Relaxed structures: Mg3N2

In Mg3N2, one Mg atom in 24 was replaced by Ga or In. All runs used one cell of 40 atoms, in which the atoms and the lattice relaxed.

Mg3N2 (Ia-3), relaxed in r2SCAN (VASP):
{"group": "Ia-3", "cell": {"a": 9.917}, "sites": [["Mg", "48e", 0.111, 0.1522, 0.6178], ["N", "8b", 0.25, 0.25, 0.25], ["N", "24d", 0, 0.25, 0.4692]]}

Mg3N2 (Ia-3), relaxed in PBEsol (VASP):
{"group": "Ia-3", "cell": {"a": 9.941}, "sites": [["Mg", "48e", 0.1107, 0.1527, 0.6177], ["N", "8b", 0.25, 0.25, 0.25], ["N", "24d", 0, 0.25, 0.4686]]}

Mg3N2 (Ia-3), relaxed in optPBE-vdW (VASP):
{"group": "Ia-3", "cell": {"a": 10.005}, "sites": [["Mg", "48e", 0.1107, 0.1524, 0.6178], ["N", "8b", 0.25, 0.25, 0.25], ["N", "24d", 0, 0.25, 0.4693]]}

Ga substituting for Mg in Mg3N2 (Ia-3), 1 in 24, relaxed in r2SCAN (VASP):
40
Lattice="-4.9593 4.9701 4.9757 4.9506 -4.9651 4.9621 4.9662 4.972 -4.9707" pbc="T T T"
N 4.646 4.979 -2.488
Mg 6.065 1.523 -1.167
Mg 3.876 3.463 -1.175
Mg 1.521 1.146 -1.111
Mg 3.437 6.147 -1.134
N 2.417 4.644 -0.062
N 7.454 0.336 -0.014
N 4.953 2.482 0.319
N -0.009 7.465 0.334
Mg 3.448 1.168 1.095
Mg 1.503 6.151 1.11
Mg -1.092 1.532 1.159
Mg 1.099 3.459 1.188
Mg 1.164 -1.096 1.525
Mg 6.158 1.099 1.529
Mg 3.802 3.844 1.532
Mg -1.169 6.076 1.531
N 2.478 -2.48 2.479
N 7.373 -2.425 2.495
N 4.712 -0.045 2.531
N -2.472 2.493 2.481
N 2.489 2.475 2.478
N 0.32 4.976 2.485
Mg 1.162 1.108 3.446
Mg 3.783 6.07 3.423
Ga 6.119 -1.121 3.46
Mg -1.162 3.869 3.45
Mg 3.851 1.53 3.822
Mg 6.062 3.452 3.804
Mg 3.416 -1.165 3.862
Mg 1.525 3.809 3.866
N 4.987 -2.448 4.614
N -0.004 2.485 4.65
N 2.479 0.324 4.976
N -2.471 4.658 4.984
Mg 1.515 -1.163 6.082
Mg 1.076 1.513 6.124
Mg -1.111 3.428 6.131
Mg 3.439 3.834 6.072
N 0.307 0.004 7.45

Ga substituting for Mg in Mg3N2 (Ia-3), 1 in 24, relaxed in PBEsol (VASP):
40
Lattice="-4.9676 4.9795 4.9865 4.9577 -4.9746 4.9717 4.9774 4.9844 -4.9815" pbc="T T T"
N 4.651 4.992 -2.493
Mg 6.074 1.534 -1.17
Mg 3.887 3.467 -1.179
Mg 1.529 1.148 -1.11
Mg 3.44 6.162 -1.133
N 2.415 4.648 -0.071
N 7.469 0.346 -0.016
N 4.962 2.488 0.324
N -0.008 7.483 0.342
Mg 3.451 1.172 1.093
Mg 1.512 6.164 1.107
Mg -1.089 1.542 1.161
Mg 1.097 3.46 1.191
Mg 1.165 -1.095 1.534
Mg 6.17 1.101 1.536
Mg 3.809 3.856 1.538
Mg -1.171 6.089 1.542
N 7.376 -2.418 2.498
N 4.729 -0.051 2.541
N -2.477 2.498 2.486
N 2.496 2.48 2.483
N 0.326 4.988 2.491
Mg 1.164 1.108 3.447
Mg 3.792 6.081 3.425
Ga 6.127 -1.126 3.468
Mg -1.163 3.88 3.452
Mg 3.865 1.537 3.83
Mg 6.069 3.455 3.811
Mg 3.417 -1.167 3.874
Mg 1.535 3.818 3.879
N 4.996 -2.453 4.617
N -0.004 2.49 4.652
N 2.484 0.331 4.987
N -2.473 4.663 4.995
Mg 1.522 -1.165 6.09
Mg 1.073 1.523 6.136
Mg -1.107 3.43 6.144
Mg 3.441 3.845 6.079
N 0.311 0.004 7.464
N -2.485 2.494 7.469

Ga substituting for Mg in Mg3N2 (Ia-3), 1 in 24, relaxed in optPBE-vdW (VASP):
40
Lattice="-5.0062 5.0148 5.0196 4.9982 -5.0109 5.0077 5.0118 5.0165 -5.0157" pbc="T T T"
N 4.69 5.023 -2.51
Mg 6.118 1.538 -1.178
Mg 3.917 3.492 -1.186
Mg 1.535 1.158 -1.118
Mg 3.468 6.204 -1.139
N 2.449 4.691 -0.055
N 7.522 0.335 -0.012
N 5 2.504 0.32
N -0.008 7.53 0.334
Mg 3.474 1.182 1.097
Mg 1.521 6.208 1.117
Mg -1.102 1.547 1.172
Mg 1.107 3.486 1.198
Mg 1.175 -1.103 1.542
Mg 6.212 1.107 1.543
Mg 3.839 3.88 1.549
Mg -1.178 6.124 1.543
N 2.502 -2.503 2.502
N 7.45 -2.454 2.516
N 4.749 -0.041 2.55
N -2.497 2.514 2.504
N 2.512 2.497 2.5
N 0.321 5.019 2.506
Ga 6.178 -1.125 3.488
Mg 1.173 1.114 3.474
Mg -1.173 3.907 3.478
Mg 3.816 6.12 3.452
Mg 6.115 3.478 3.838
Mg 3.447 -1.178 3.901
Mg 3.888 1.547 3.854
Mg 1.54 3.841 3.905
N 5.03 -2.477 4.663
N -0.004 2.507 4.694
N 2.503 0.324 5.02
N -2.495 4.702 5.027
Mg 1.533 -1.175 6.133
Mg 3.471 3.864 6.122
Mg 1.085 1.528 6.18
Mg -1.121 3.457 6.186
N 0.309 0.004 7.518

In substituting for Mg in Mg3N2 (Ia-3), 1 in 24, relaxed in r2SCAN (VASP):
40
Lattice="-5.003 4.9972 4.977 5.0206 -5.0056 5.0031 4.9683 4.971 -4.9855" pbc="T T T"
N 7.469 2.47 -2.478
N 4.663 4.972 -2.497
Mg 6.101 1.487 -1.158
Mg 3.944 3.454 -1.158
Mg 1.519 1.128 -1.117
Mg 3.45 6.153 -1.127
N 7.498 0.284 0.007
N 2.545 4.688 0.073
N 4.998 2.47 0.328
N -0.023 7.459 0.303
Mg 3.436 1.173 1.092
Mg 1.513 6.16 1.137
Mg -1.13 1.518 1.17
Mg 1.109 3.459 1.204
Mg 1.179 -1.108 1.522
Mg 6.162 1.096 1.525
Mg -1.171 6.053 1.491
Mg 3.83 3.843 1.563
N 4.561 0.025 2.476
N -2.493 2.508 2.483
N 2.481 2.486 2.497
N 0.309 4.974 2.49
N -2.45 7.403 2.498
In 6.228 -1.039 3.41
Mg 1.171 1.101 3.464
Mg -1.181 3.888 3.459
Mg 3.797 6.07 3.452
Mg 3.839 1.532 3.828
Mg 6.109 3.421 3.829
Mg 3.42 -1.181 3.876
Mg 1.515 3.806 3.883
N 5.011 -2.505 4.689
N 0 2.491 4.684
N 2.489 0.3 4.993
N -2.513 4.669 4.976
Mg 1.546 -1.177 6.123
Mg -1.149 3.454 6.138
Mg 3.473 3.793 6.109
Mg 1.115 1.491 6.156
N 0.33 -0.012 7.499

In substituting for Mg in Mg3N2 (Ia-3), 1 in 24, relaxed in PBEsol (VASP):
40
Lattice="-5.0116 5.0062 4.991 5.0239 -5.0142 5.0114 4.9845 4.9871 -4.9991" pbc="T T T"
N 7.49 2.481 -2.489
N 4.667 4.989 -2.505
Mg 6.111 1.503 -1.166
Mg 3.955 3.463 -1.168
Mg 1.529 1.129 -1.117
Mg 3.461 6.175 -1.123
N 7.51 0.298 0.009
N 2.539 4.693 0.049
N 5.007 2.483 0.33
N -0.018 7.481 0.314
Mg 3.444 1.177 1.088
Mg 1.523 6.176 1.13
Mg -1.129 1.527 1.176
Mg 1.105 3.458 1.211
Mg 1.179 -1.106 1.533
Mg 6.174 1.109 1.526
Mg -1.172 6.071 1.504
Mg 3.838 3.858 1.564
N 4.598 0.023 2.484
N -2.501 2.506 2.493
N 2.492 2.491 2.5
N 0.318 4.988 2.495
N -2.466 7.445 2.5
In 6.22 -1.059 3.431
Mg 1.172 1.103 3.463
Mg -1.181 3.899 3.462
Mg 3.807 6.083 3.455
Mg 3.856 1.543 3.837
Mg 6.118 3.427 3.836
Mg 3.417 -1.184 3.89
Mg 1.526 3.818 3.898
N 5.014 -2.514 4.695
N 0 2.497 4.685
N 2.495 0.311 5.003
N -2.512 4.673 4.992
Mg 1.551 -1.176 6.133
Mg 3.479 3.808 6.108
Mg 1.108 1.506 6.166
Mg -1.143 3.453 6.153
N 0.333 -0.011 7.513

In substituting for Mg in Mg3N2 (Ia-3), 1 in 24, relaxed in optPBE-vdW (VASP):
40
Lattice="-5.05 5.0423 5.0224 5.0662 -5.051 5.0472 5.0156 5.0166 -5.031" pbc="T T T"
N 7.541 2.493 -2.501
N 4.705 5.017 -2.519
Mg 6.154 1.504 -1.172
Mg 3.983 3.484 -1.172
Mg 1.534 1.139 -1.125
Mg 3.487 6.214 -1.127
N 7.564 0.284 0.012
N 2.574 4.737 0.073
N 5.043 2.495 0.327
N -0.022 7.527 0.304
Mg 3.463 1.187 1.093
Mg 1.53 6.217 1.143
Mg -1.141 1.532 1.186
Mg 1.114 3.485 1.215
Mg 1.19 -1.114 1.539
Mg 6.214 1.11 1.536
Mg -1.18 6.104 1.504
Mg 3.866 3.881 1.579
N 4.606 0.03 2.493
N -2.52 2.525 2.509
N 2.505 2.508 2.518
N 0.311 5.019 2.511
N -2.469 7.472 2.516
In 6.281 -1.05 3.442
Mg 1.182 1.108 3.49
Mg -1.193 3.927 3.486
Mg 3.831 6.121 3.483
Mg 3.449 -1.194 3.915
Mg 3.877 1.55 3.859
Mg 6.163 3.448 3.863
Mg 1.53 3.84 3.922
N 5.052 -2.537 4.739
N 0.001 2.515 4.728
N 2.513 0.302 5.036
N -2.536 4.712 5.02
Mg 1.562 -1.188 6.175
Mg 1.122 1.509 6.21
Mg -1.157 3.482 6.194
Mg 3.507 3.824 6.154
N 0.332 -0.011 7.566
